Computed properties of Al2W3Mo2 (R3m)

Al2W3Mo2 was derived from Ti2W3Mo2 (R3m; itself made from W by substitution) by replacing Ti by Al.

Method
The geometry is from PBE (VASP, 450 eV cutoff) under symmetry constraints. Values from the machine-learned potential PET-OMat-S follow a separate relaxation.

Computing times, on virtual CPUs of a shared server
Method | k-points | One run
PBE (VASP) | 9×9×9 | 3.8 min on 2 CPUs
PET-OMat-S | n/a | under 1 s on 1 CPU
One run is the wall time to compute the 7-atom cell from scratch, at fixed geometry with those k-points, plus any analysis of its bands, orbitals and charges, which differs between methods.

The density of states is a broadened average over interpolated bands, and can be 20% or more from the value at the Fermi level itself.

Properties
Property | Method and value
Formation energy (eV/atom) | PBE gives −0.033, PET-OMat-S gives −0.017
Volume per atom (Å³) | PBE gives 15.64, PET-OMat-S gives 15.64
Bulk modulus (GPa) | PET-OMat-S gives 221
Density of states at E_F (states/eV per atom) | PBE gives 0.44

It has no band gap in PBE, and the states at the Fermi level are mainly Mo d and W d.

Stability
At 0 K, PET-OMat-S finds no imaginary vibration in a supercell of 56 atoms.

Structure
data_Al2W3Mo2
_symmetry_space_group_name_H-M 'R3m'
_symmetry_Int_Tables_number 160
_cell_length_a 4.464
_cell_length_b 4.464
_cell_length_c 19.029
_cell_angle_alpha 90
_cell_angle_beta 90
_cell_angle_gamma 120
loop_
_atom_site_label
_atom_site_fract_x
_atom_site_fract_y
_atom_site_fract_z
Al1 0 0 0.7137
Al2 0 0 0.4287
Mo1 0 0 0.001
Mo2 0 0 0.571
W1 0 0 0.8566
W2 0 0 0.2865
W3 0 0 0.1424